Relaxed structures: TiV2NbO8

In TiV2NbO8, every V atom was replaced by Ta or Ir. Each began in the structure of TiV2NbO8, and the atoms and the lattice relaxed within its symmetry.

TiIr2NbO8 (Cmmm), held on the lattice of TiV2NbO8, relaxed in PBE (VASP):
{"group": "Cmmm", "cell": {"a": 6.579, "b": 6.616, "c": 5.934}, "sites": [["Ir", "4k", 0, 0, 0.2529], ["Nb", "2b", 0, 0.5, 0], ["O", "4g", 0.1986, 0, 0], ["O", "4h", 0.2027, 0, 0.5], ["O", "8n", 0, 0.3027, 0.2508], ["Ti", "2c", 0, 0.5, 0.5]]}
